Hexagonal Dy10FeGa3 from first principles

The starting structure is that of Y10RuAl3 (P63/mmc), with Y replaced by Dy, Ru replaced by Fe, and Al replaced by Ga.

VASP relaxed the atoms and the lattice in PBE, with PBE PAW potentials (Fe_pv, Ga_d, Dy_3), a 520 eV cutoff, Gaussian smearing of 0.1 eV and 3×3×3 k-points along the computed cell's own vectors. The spins are collinear and spin–orbit coupling is left out, so no moment has an orbital part. An atom's moment is the part within a sphere round it, so the atoms' moments needn't add up to the cell's.

Computing times, on virtual CPUs of a shared server
Method | k-points | Work | Runs | Total CPU time
PBE (VASP) | 3×3×3 | 1 cell of 28 atoms, relaxed | 3 | 2.4 h
A total includes any relaxation, mostly from another method's geometry, and further runs for band edges, spin states, other properties or references, whose cells and meshes can differ.

The 4f electrons of Dy are frozen in the core, as in Dy³⁺, so no computed moment includes theirs. By Hund's rules the free ion has 10 μB, from spin and orbit together, and a crystal's field can lower that. The PBE formation energy is against the pure elements, each relaxed by the same method, and has no fitted corrections. In a test on known compounds, such values lay typically 0.05 eV per atom from measured enthalpies, and over 0.18 in one case of ten. It doesn't show whether the crystal is stable against other compounds.

The crystal is hexagonal, P63/mmc (No. 194), with a = 9.465 Å, c = 9.436 Å. These and the sites are of the conventional cell, and the computed one has 28 atoms.

Element | Site | Position | Spin moment in PBE, without the 4f electrons of Dy (μB)
Fe | 2c | 1/3, 2/3, 1/4 | 0.00
Ga | 6h | 0.2316, 0.1158, 1/4 | 0.00
Dy | 12k | 0.2094, 0.4187, 0.0628 | 0.00
Dy | 6h | 0.5409, 0.0818, 1/4 | 0.00
Dy | 2a | 0, 0, 0 | 0.00

Property | Method and value
Net spin moment of the 28-atom cell, without the 4f electrons of Dy | PBE gives 0.00 μB
Formation energy | PBE gives −0.293 eV/atom
Volume | PBE gives 26.14 Å³ per atom

In PBE the state given has no atom with a moment of 0.1 μB or more, and no gap or one of under 0.1 eV. Its spins started with sizes of 3 μB on Fe. The crystal was first relaxed from a start with parallel spins, and one other pattern of signs was then tried at that geometry. That ended with much the same moments as the first. An order that wasn't tried may lie lower. The relaxation kept the symmetry of the atoms and their starting spins. Any distortions of under 0.02 Å were then averaged out.